Sc8Te7Se5 (P1)

Sc8Te7Se5 was built from Sc2Te3 (Fddd) by replacing 41.7% of the Te by Se in an ordered pattern.

The geometry is from HSE06 (VASP, 450 eV cutoff). Values from r2SCAN (VASP) follow a separate relaxation.

Computing times, on virtual CPUs of a shared Intel Xeon server
Method | k-points | One run
HSE06 (VASP) | 2×2×2 | 25 min on 16 CPUs
r2SCAN (VASP) | 3×3×3 | 5.3 min on 8 CPUs
LAK (VASP) | 3×3×3 | 21 min on 4 CPUs
HLE17 (VASP) | 3×3×3 | 21 min on 4 CPUs
HSEsol (VASP) | 2×2×2 | 15 min on 16 CPUs
One run is the wall time to compute the 20-atom cell from scratch, at fixed geometry with those k-points, plus any analysis of its bands, orbitals and charges, which differs between methods. Semilocal runs correct the energies, forces and stresses of HSE06 (VASP) for a coarse k-mesh, and a single run's time leaves them out.

Spin-orbit coupling is left out of the properties listed below, though the crystal holds Te. The HSE06 k-mesh is coarse, which can put its gap about 0.1 eV off.

The crystal is triclinic (P1). Its primitive cell in extended XYZ format, in Å:
20
Lattice="4.0197 5.7377 0.0038 -4.0145 5.7341 0.0078 4.0112 0.0141 11.9992" pbc="T T T"
Sc 1.939 8.674 4.018
Sc -0.083 5.822 2.025
Sc 2.014 8.611 8.058
Sc 4.014 5.729 10.067
Sc 2.097 8.626 11.977
Sc 4.099 5.883 5.959
Sc 1.992 2.866 11.895
Sc -0.031 5.617 5.929
Se 3.819 8.617 6.011
Se 0.112 8.498 1.862
Se -1.949 5.639 4.07
Se 4.144 3.03 10.113
Se 3.959 8.457 10.065
Te -2.141 5.731 0.01
Te 3.927 2.89 6.031
Te 2.094 5.744 0.049
Te 2.051 5.743 3.956
Te 0.008 2.908 1.993
Te 6.086 5.795 8.043
Te 2.018 5.713 7.981

Band gap (eV): HSE06 gives 0.93, r2SCAN gives 0.53
Formation energy (eV/atom): HSE06 gives −1.651, r2SCAN gives −1.649
Volume per atom (Å³): HSE06 gives 27.65, r2SCAN gives 27.87

In HSE06 the valence edge is mainly Te p and Se p; the conduction edge is mainly Sc d. PBEsol in the program Quantum ESPRESSO disagrees on the band gap, giving 0.00 eV. LDA in the program VASP disagrees on the band gap, giving 0.10 eV.

At 0 K, the machine-learned potential MACE-MPA-0 finds no imaginary vibration in a supercell of 80 atoms. Its HSE06 energy of mixing from Sc2Te3 and Sc2Se3 in the Fddd structure is +23 meV/atom.